Relaxed structures: TiCo2Al

In TiCo2Al, one Co atom in 16 was replaced by Fe, Ni or Ir. All runs used one cell of 32 atoms, in which the atoms and the lattice relaxed.

Fe substituting for Co in TiCo2Al (Fm-3m), 1 in 16, spin-polarized, relaxed in PBEsol:
{"group": "F-43m", "cell": {"a": 11.517}, "sites": [["Al", "16e", 0.1249, 0.1249, 0.8751], ["Al", "16e", 0.1253, 0.1253, 0.3747], ["Co", "4b", 0, 0, 0.5], ["Co", "4c", 0.25, 0.25, 0.25], ["Co", "4d", 0.25, 0.25, 0.75], ["Co", "24f", 0, 0, 0.2502], ["Co", "24g", 0.0002, 0.25, 0.75], ["Fe", "4a", 0, 0, 0], ["Ti", "16e", 0.1243, 0.1243, 0.1243], ["Ti", "16e", 0.1251, 0.1251, 0.6251]]}

Ni substituting for Co in TiCo2Al (Fm-3m), 1 in 16, spin-polarized, relaxed in PBEsol:
{"group": "F-43m", "cell": {"a": 11.531}, "sites": [["Al", "16e", 0.1247, 0.1247, 0.3753], ["Al", "16e", 0.1251, 0.1251, 0.8749], ["Co", "4b", 0, 0, 0.5], ["Co", "4c", 0.25, 0.25, 0.25], ["Co", "4d", 0.25, 0.25, 0.75], ["Co", "24f", 0, 0, 0.2506], ["Co", "24g", 0.0003, 0.25, 0.25], ["Ni", "4a", 0, 0, 0], ["Ti", "16e", 0.1248, 0.1248, 0.6248], ["Ti", "16e", 0.1257, 0.1257, 0.1257]]}

Ir substituting for Co in TiCo2Al (Fm-3m), 1 in 16, spin-polarized, relaxed in PBEsol:
{"group": "F-43m", "cell": {"a": 11.576}, "sites": [["Al", "16e", 0.1243, 0.1243, 0.3757], ["Al", "16e", 0.1272, 0.1272, 0.8728], ["Co", "4b", 0, 0, 0.5], ["Co", "4c", 0.25, 0.25, 0.25], ["Co", "4d", 0.25, 0.25, 0.75], ["Co", "24f", 0, 0, 0.2499], ["Co", "24g", 0.0002, 0.25, 0.25], ["Ir", "4a", 0, 0, 0], ["Ti", "16e", 0.1247, 0.1247, 0.6247], ["Ti", "16e", 0.1277, 0.1277, 0.1277]]}
